Hf3CN2 (P63/mmc)

This crystal was modelled from Zr3CN2 (P3m1; itself made from ZrN by substitution) by rearranging the C and N atoms into a pattern of space group P63/mmc, then replacing Zr by Hf.

We optimised the atoms and lattice with plane-wave r2SCAN in VASP, keeping the symmetry. For comparison we relaxed it with the machine-learned potential PET-OMat-S.

Computing times, on virtual CPUs of a shared Intel Xeon server
Method | k-points | One run
r2SCAN (VASP) | 12×12×2 | not given
r2SCAN (GPAW) | 12×12×2 | 6.4 min on 8 CPUs
LAK (VASP) | 12×12×2 | not given
PET-OMat-S | n/a | under 1 s on 1 CPU
One run is the wall time to compute the 12-atom cell from scratch, at fixed geometry with those k-points, plus any analysis of its bands, orbitals and charges, which differs between methods.

The formation energy's elemental references include diamond-cubic C. The density of states is a broadened average over interpolated bands, and can be 20% or more from the value at the Fermi level itself.

The crystal is hexagonal (P63/mmc). Its primitive cell in fractional coordinates:
a, b, c = 3.166, 3.166, 16.368 Å; α, β, γ = 90°, 90°, 120°
C 0 0 0.3311
C 0 0 0.8311
N 0 0 0.4997
N 0 0 0.9997
N 0 0 0.1624
N 0 0 0.6624
Hf 0.3333 0.6667 0.2496
Hf 0.6667 0.3333 0.0811
Hf 0.3333 0.6667 0.5811
Hf 0.6667 0.3333 0.4125
Hf 0.3333 0.6667 0.9125
Hf 0.6667 0.3333 0.7496

Method | Formation energy (eV/atom) | Volume per atom (Å³) | Bulk modulus (GPa) | Density of states within 0.4 eV of E_F (states/eV per atom)
r2SCAN | −1.632 | 11.84 | n/a | 0.23
PET-OMat-S | −1.454 | 12.04 | 232 | n/a

It has no band gap in r2SCAN, and the states at the Fermi level are mainly Hf d.

At 0 K, PET-OMat-S finds no imaginary vibration in a supercell of 48 atoms.